Relaxed structures: La3Zn2Ga

Biaxial strain was applied to La3Zn2Ga in the (100) plane. Positive strain is tensile. The atoms and the rest of the lattice relaxed, so that the only stress is the imposed one.

La3Zn2Ga (P4/mmm), relaxed in BLYP (SIESTA):
{"group": "P4/mmm", "cell": {"a": 3.838, "c": 11.566}, "sites": [["Ga", "1d", 0.5, 0.5, 0.5], ["La", "1a", 0, 0, 0], ["La", "2g", 0, 0, 0.3309], ["Zn", "2h", 0.5, 0.5, 0.1652]]}

La3Zn2Ga (P4/mmm), -1.5% biaxial strain in the (100) plane, relaxed in r2SCAN (our DFT code):
{"group": "Pmmm", "cell": {"a": 3.681, "b": 3.803, "c": 11.262}, "sites": [["Ga", "1h", 0.5, 0.5, 0.5], ["La", "1a", 0, 0, 0], ["La", "2q", 0, 0, 0.3335], ["Zn", "2t", 0.5, 0.5, 0.163]]}

La3Zn2Ga (P4/mmm), -1.5% biaxial strain in the (100) plane, relaxed in PBEsol (our DFT code):
{"group": "Pmmm", "cell": {"a": 3.618, "b": 3.744, "c": 11.052}, "sites": [["Ga", "1h", 0.5, 0.5, 0.5], ["La", "1a", 0, 0, 0], ["La", "2q", 0, 0, 0.333], ["Zn", "2t", 0.5, 0.5, 0.1643]]}

La3Zn2Ga (P4/mmm), -1.5% biaxial strain in the (100) plane, relaxed in r2SCAN+SOC (our DFT code):
{"group": "Pmmm", "cell": {"a": 3.681, "b": 3.803, "c": 11.262}, "sites": [["Ga", "1h", 0.5, 0.5, 0.5], ["La", "1a", 0, 0, 0], ["La", "2q", 0, 0, 0.3335], ["Zn", "2t", 0.5, 0.5, 0.1629]]}

La3Zn2Ga (P4/mmm), -1.5% biaxial strain in the (100) plane, relaxed in HSE06 (our DFT code):
{"group": "Pmmm", "cell": {"a": 3.694, "b": 3.811, "c": 11.36}, "sites": [["Ga", "1h", 0.5, 0.5, 0.5], ["La", "1a", 0, 0, 0], ["La", "2q", 0, 0, 0.3356], ["Zn", "2t", 0.5, 0.5, 0.1625]]}

La3Zn2Ga (P4/mmm), -1.5% biaxial strain in the (100) plane, relaxed in BLYP (SIESTA):
{"group": "Pmmm", "cell": {"a": 3.78, "b": 3.902, "c": 11.394}, "sites": [["Ga", "1h", 0.5, 0.5, 0.5], ["La", "1a", 0, 0, 0], ["La", "2q", 0, 0, 0.3315], ["Zn", "2t", 0.5, 0.5, 0.1655]]}

La3Zn2Ga (P4/mmm), -0.75% biaxial strain in the (100) plane, relaxed in r2SCAN (our DFT code):
{"group": "Pmmm", "cell": {"a": 3.709, "b": 3.77, "c": 11.348}, "sites": [["Ga", "1h", 0.5, 0.5, 0.5], ["La", "1a", 0, 0, 0], ["La", "2q", 0, 0, 0.3334], ["Zn", "2t", 0.5, 0.5, 0.1625]]}

La3Zn2Ga (P4/mmm), -0.75% biaxial strain in the (100) plane, relaxed in PBEsol (our DFT code):
{"group": "Pmmm", "cell": {"a": 3.646, "b": 3.709, "c": 11.136}, "sites": [["Ga", "1h", 0.5, 0.5, 0.5], ["La", "1a", 0, 0, 0], ["La", "2q", 0, 0, 0.333], ["Zn", "2t", 0.5, 0.5, 0.164]]}

La3Zn2Ga (P4/mmm), -0.75% biaxial strain in the (100) plane, relaxed in r2SCAN+SOC (our DFT code):
{"group": "Pmmm", "cell": {"a": 3.709, "b": 3.77, "c": 11.347}, "sites": [["Ga", "1h", 0.5, 0.5, 0.5], ["La", "1a", 0, 0, 0], ["La", "2q", 0, 0, 0.3334], ["Zn", "2t", 0.5, 0.5, 0.1625]]}

La3Zn2Ga (P4/mmm), -0.75% biaxial strain in the (100) plane, relaxed in HSE06 (our DFT code):
{"group": "Pmmm", "cell": {"a": 3.722, "b": 3.78, "c": 11.447}, "sites": [["Ga", "1h", 0.5, 0.5, 0.5], ["La", "1a", 0, 0, 0], ["La", "2q", 0, 0, 0.3356], ["Zn", "2t", 0.5, 0.5, 0.1621]]}

La3Zn2Ga (P4/mmm), -0.75% biaxial strain in the (100) plane, relaxed in BLYP (SIESTA):
{"group": "Pmmm", "cell": {"a": 3.809, "b": 3.868, "c": 11.48}, "sites": [["Ga", "1h", 0.5, 0.5, 0.5], ["La", "1a", 0, 0, 0], ["La", "2q", 0, 0, 0.3311], ["Zn", "2t", 0.5, 0.5, 0.1654]]}

La3Zn2Ga (P4/mmm), +0.75% biaxial strain in the (100) plane, relaxed in r2SCAN (our DFT code):
{"group": "Pmmm", "cell": {"a": 3.706, "b": 3.766, "c": 11.519}, "sites": [["Ga", "1h", 0.5, 0.5, 0.5], ["La", "1a", 0, 0, 0], ["La", "2q", 0, 0, 0.3336], ["Zn", "2t", 0.5, 0.5, 0.1619]]}

La3Zn2Ga (P4/mmm), +0.75% biaxial strain in the (100) plane, relaxed in PBEsol (our DFT code):
{"group": "Pmmm", "cell": {"a": 3.639, "b": 3.701, "c": 11.304}, "sites": [["Ga", "1h", 0.5, 0.5, 0.5], ["La", "1a", 0, 0, 0], ["La", "2q", 0, 0, 0.333], ["Zn", "2t", 0.5, 0.5, 0.1636]]}

La3Zn2Ga (P4/mmm), +0.75% biaxial strain in the (100) plane, relaxed in r2SCAN+SOC (our DFT code):
{"group": "Pmmm", "cell": {"a": 3.705, "b": 3.765, "c": 11.519}, "sites": [["Ga", "1h", 0.5, 0.5, 0.5], ["La", "1a", 0, 0, 0], ["La", "2q", 0, 0, 0.3335], ["Zn", "2t", 0.5, 0.5, 0.1619]]}

La3Zn2Ga (P4/mmm), +0.75% biaxial strain in the (100) plane, relaxed in HSE06 (our DFT code):
{"group": "Pmmm", "cell": {"a": 3.717, "b": 3.778, "c": 11.62}, "sites": [["Ga", "1h", 0.5, 0.5, 0.5], ["La", "1a", 0, 0, 0], ["La", "2q", 0, 0, 0.3357], ["Zn", "2t", 0.5, 0.5, 0.1617]]}

La3Zn2Ga (P4/mmm), +0.75% biaxial strain in the (100) plane, relaxed in BLYP (SIESTA):
{"group": "Pmmm", "cell": {"a": 3.81, "b": 3.866, "c": 11.654}, "sites": [["Ga", "1h", 0.5, 0.5, 0.5], ["La", "1a", 0, 0, 0], ["La", "2q", 0, 0, 0.3306], ["Zn", "2t", 0.5, 0.5, 0.1649]]}

La3Zn2Ga (P4/mmm), +1.5% biaxial strain in the (100) plane, relaxed in r2SCAN (our DFT code):
{"group": "Pmmm", "cell": {"a": 3.675, "b": 3.794, "c": 11.605}, "sites": [["Ga", "1h", 0.5, 0.5, 0.5], ["La", "1a", 0, 0, 0], ["La", "2q", 0, 0, 0.3337], ["Zn", "2t", 0.5, 0.5, 0.1617]]}

La3Zn2Ga (P4/mmm), +1.5% biaxial strain in the (100) plane, relaxed in PBEsol (our DFT code):
{"group": "Pmmm", "cell": {"a": 3.605, "b": 3.729, "c": 11.389}, "sites": [["Ga", "1h", 0.5, 0.5, 0.5], ["La", "1a", 0, 0, 0], ["La", "2q", 0, 0, 0.3331], ["Zn", "2t", 0.5, 0.5, 0.1635]]}

La3Zn2Ga (P4/mmm), +1.5% biaxial strain in the (100) plane, relaxed in r2SCAN+SOC (our DFT code):
{"group": "Pmmm", "cell": {"a": 3.675, "b": 3.793, "c": 11.605}, "sites": [["Ga", "1h", 0.5, 0.5, 0.5], ["La", "1a", 0, 0, 0], ["La", "2q", 0, 0, 0.3337], ["Zn", "2t", 0.5, 0.5, 0.1617]]}

La3Zn2Ga (P4/mmm), +1.5% biaxial strain in the (100) plane, relaxed in HSE06 (our DFT code):
{"group": "Pmmm", "cell": {"a": 3.687, "b": 3.806, "c": 11.706}, "sites": [["Ga", "1h", 0.5, 0.5, 0.5], ["La", "1a", 0, 0, 0], ["La", "2q", 0, 0, 0.3358], ["Zn", "2t", 0.5, 0.5, 0.1616]]}

La3Zn2Ga (P4/mmm), +1.5% biaxial strain in the (100) plane, relaxed in BLYP (SIESTA):
{"group": "Pmmm", "cell": {"a": 3.781, "b": 3.895, "c": 11.741}, "sites": [["Ga", "1h", 0.5, 0.5, 0.5], ["La", "1a", 0, 0, 0], ["La", "2q", 0, 0, 0.3313], ["Zn", "2t", 0.5, 0.5, 0.1641]]}

La3Zn2Ga (P4/mmm), +1.5% biaxial strain in the (100) plane, other dimensions held, relaxed in r2SCAN (our DFT code):
{"group": "Pmmm", "cell": {"a": 3.738, "b": 3.794, "c": 11.605}, "sites": [["Ga", "1h", 0.5, 0.5, 0.5], ["La", "1a", 0, 0, 0], ["La", "2q", 0, 0, 0.3339], ["Zn", "2t", 0.5, 0.5, 0.1618]]}

La3Zn2Ga (P4/mmm), +1.5% biaxial strain in the (100) plane, other dimensions held, relaxed in PBEsol (our DFT code):
{"group": "Pmmm", "cell": {"a": 3.673, "b": 3.729, "c": 11.389}, "sites": [["Ga", "1h", 0.5, 0.5, 0.5], ["La", "1a", 0, 0, 0], ["La", "2q", 0, 0, 0.3333], ["Zn", "2t", 0.5, 0.5, 0.1635]]}

La3Zn2Ga (P4/mmm), +1.5% biaxial strain in the (100) plane, other dimensions held, relaxed in r2SCAN+SOC (our DFT code):
{"group": "Pmmm", "cell": {"a": 3.737, "b": 3.793, "c": 11.605}, "sites": [["Ga", "1h", 0.5, 0.5, 0.5], ["La", "1a", 0, 0, 0], ["La", "2q", 0, 0, 0.3339], ["Zn", "2t", 0.5, 0.5, 0.1617]]}

La3Zn2Ga (P4/mmm), +1.5% biaxial strain in the (100) plane, other dimensions held, relaxed in HSE06 (our DFT code):
{"group": "Pmmm", "cell": {"a": 3.75, "b": 3.806, "c": 11.706}, "sites": [["Ga", "1h", 0.5, 0.5, 0.5], ["La", "1a", 0, 0, 0], ["La", "2q", 0, 0, 0.3361], ["Zn", "2t", 0.5, 0.5, 0.1615]]}

La3Zn2Ga (P4/mmm), +1.5% biaxial strain in the (100) plane, other dimensions held, relaxed in BLYP (SIESTA):
{"group": "Pmmm", "cell": {"a": 3.837, "b": 3.895, "c": 11.741}, "sites": [["Ga", "1h", 0.5, 0.5, 0.5], ["La", "1a", 0, 0, 0], ["La", "2q", 0, 0, 0.3315], ["Zn", "2t", 0.5, 0.5, 0.1652]]}
